Relaxed structures: MgCu2O4

One point defect at a time was put into MgCu2O4: O vacancy (next to 3 Cu and 1 Mg); Mg-on-Cu antisite (6-fold site); Li interstitial. The perfect cell has 28 atoms. Its lattice was held, and the atoms relaxed.

A neutral O vacancy (next to 3 Cu and 1 Mg) in MgCu2O4 (Imma), 28-atom cell, spin-polarized, relaxed in r2SCAN (doubtful):
27
Lattice="0 -5.8231 0 -5.7729 0 0 0 0 -8.334" pbc="T T T"
O -4.395 -4.381 -8.123
O -1.378 -4.381 -8.123
Cu -2.886 -1.396 -7.411
O -2.886 -5.588 -6.258
Cu -4.29 -4.343 -6.285
Cu -1.483 -4.343 -6.285
O 0 -3.205 -6.317
O -2.886 -2.671 -6.161
Cu 0 -2.045 -4.814
O -4.279 -4.36 -4.434
O -1.494 -4.36 -4.434
Mg -2.886 -5.819 -4.195
Mg -2.886 -2.902 -4.144
O -4.274 -1.443 -3.975
O -1.499 -1.443 -3.975
Cu 0 -4.379 -3.24
O -2.886 -2.815 -2.097
O 0 -2.832 -2.051
Cu -4.326 -1.446 -2.072
Cu -1.447 -1.446 -2.072
O -2.886 -0.066 -2.131
O 0 -0.087 -2.108
Cu -2.886 -4.37 -0.947
Mg 0 -5.773 -0.154
O -4.412 -1.412 -0.144
O -1.361 -1.412 -0.144
Mg 0 -2.896 -0.009

A neutral O vacancy (next to 3 Cu and 1 Mg) in MgCu2O4 (Imma), 28-atom cell, spin-polarized, relaxed in PBEsol:
27
Lattice="0 -5.8083 0 -5.8483 0 0 0 0 -8.2066" pbc="T T T"
Mg 0 -2.858 -8.198
O -4.47 -4.328 -8.026
O -1.378 -4.328 -8.026
Cu -2.924 -1.381 -7.309
O -2.924 -5.578 -6.201
Cu -4.334 -4.305 -6.189
Cu -1.514 -4.305 -6.189
O 0 -3.169 -6.171
O -2.924 -2.711 -6.087
Cu 0 -2.015 -4.714
O -4.322 -4.396 -4.339
O -1.527 -4.396 -4.339
Mg -2.924 -0.033 -4.152
Mg -2.924 -2.957 -4.052
O -4.297 -1.487 -3.917
O -1.551 -1.487 -3.917
Cu 0 -4.337 -3.196
O -2.924 -0.078 -2.077
O 0 -0.105 -2.139
O -2.924 -2.799 -2
O 0 -2.817 -2.041
Cu -4.378 -1.443 -2.038
Cu -1.47 -1.443 -2.038
Cu -2.924 -4.377 -0.937
Mg 0 -5.716 -0.171
O -4.484 -1.376 -0.143
O -1.364 -1.376 -0.143

A neutral Mg-on-Cu antisite (6-fold site) in MgCu2O4 (Imma), 28-atom cell, spin-polarized, relaxed in r2SCAN (doubtful):
{"group": "P2/m", "cell": {"a": 5.773, "b": 5.823, "c": 8.334, "beta": 90.0}, "sites": [["Cu", "1d", 0.5, 0, 0], ["Cu", "1f", 0, 0.5, 0.5], ["Cu", "1h", 0.5, 0.5, 0.5], ["Cu", "2m", 0.2495, 0, 0.6327], ["Cu", "2n", 0.2548, 0.5, 0.8669], ["Mg", "1a", 0, 0, 0], ["Mg", "4o", 0.2511, 0.2501, 0.2513], ["O", "2m", 0.0146, 0, 0.2463], ["O", "2m", 0.4936, 0, 0.2304], ["O", "2n", 0.0053, 0.5, 0.2744], ["O", "2n", 0.492, 0.5, 0.2748], ["O", "4o", 0.256, 0.2702, 0.4987], ["O", "4o", 0.2606, 0.2416, 0.0071]]}

A neutral Mg-on-Cu antisite (6-fold site) in MgCu2O4 (Imma), 28-atom cell, spin-polarized, relaxed in PBEsol (doubtful):
{"group": "P2/m", "cell": {"a": 5.848, "b": 5.808, "c": 8.207, "beta": 90.0}, "sites": [["Cu", "1b", 0, 0.5, 0], ["Cu", "1c", 0, 0, 0.5], ["Cu", "1e", 0.5, 0.5, 0], ["Cu", "2m", 0.2539, 0, 0.8665], ["Cu", "2n", 0.2449, 0.5, 0.6343], ["Mg", "1g", 0.5, 0, 0.5], ["Mg", "4o", 0.2476, 0.2498, 0.2483], ["O", "2m", 0.007, 0, 0.2664], ["O", "2m", 0.4805, 0, 0.2529], ["O", "2n", 0.0111, 0.5, 0.2266], ["O", "2n", 0.4916, 0.5, 0.2304], ["O", "4o", 0.2373, 0.2389, 0.4965], ["O", "4o", 0.2463, 0.2709, 0.997]]}

A neutral Li interstitial in MgCu2O4 (Imma), 28-atom cell, spin-polarized, relaxed in r2SCAN:
29
Lattice="0 -5.8231 0 -5.7729 0 0 0 0 -8.334" pbc="T T T"
Mg 0 -2.942 -8.329
Mg -5.763 -0.094 -8.307
O -4.466 -4.388 -8.098
Cu -2.844 -1.64 -7.452
O -2.803 -5.665 -6.322
Cu -4.268 -4.434 -6.297
Cu -1.39 -4.439 -6.332
O -5.759 -3.253 -6.293
O -0.146 -5.802 -6.217
O -2.613 -3.052 -6.205
O -4.21 -4.506 -4.459
Li -5.659 -2.929 -4.304
Mg -2.737 -0.098 -4.288
Mg -2.794 -2.992 -4.191
Cu -5.61 -0.091 -4.199
O -1.237 -4.461 -4.047
O -4.193 -1.496 -4.014
O -1.287 -1.497 -3.959
O -2.405 -0.004 -2.267
Cu -1.154 -4.427 -2.198
O -3.062 -3.019 -2.176
O -5.275 -0.077 -2.167
O -0.148 -2.923 -2.086
Cu -4.219 -1.591 -2.126
Cu -1.385 -1.554 -2.093
Cu -3.248 -4.796 -0.991
O -1.352 -4.465 -0.346
O -4.325 -1.481 -0.251
O -1.346 -1.514 -0.243

A neutral Li interstitial in MgCu2O4 (Imma), 28-atom cell, spin-polarized, relaxed in PBEsol (doubtful):
29
Lattice="0 -5.8083 0 -5.8483 0 0 0 0 -8.2066" pbc="T T T"
Mg -5.781 -0.144 -8.183
O -4.508 -4.44 -8.029
Cu -2.85 -1.537 -7.29
Cu -1.405 -4.438 -6.264
O -2.82 -5.696 -6.234
Cu -4.328 -4.43 -6.209
O -0.007 -3.228 -6.198
O -2.748 -3.111 -6.206
O -0.088 -5.758 -6.134
O -4.29 -4.494 -4.35
Mg -2.848 -2.98 -4.174
Li -5.75 -2.95 -4.215
Cu -5.733 -0.135 -4.194
Mg -2.821 -0.088 -4.177
O -1.315 -4.471 -4.019
O -4.271 -1.501 -3.962
O -1.371 -1.509 -3.954
Cu -1.13 -4.483 -2.169
O -5.61 -0.269 -2.159
O -2.528 -5.804 -2.131
O -0.107 -2.962 -2.099
O -2.976 -2.853 -2.122
Cu -4.286 -1.558 -2.077
Cu -1.405 -1.555 -2.064
Cu -3.084 -4.358 -0.889
O -1.252 -4.461 -0.294
O -4.373 -1.533 -0.217
O -1.333 -1.539 -0.2
Mg -5.799 -2.951 -0.002
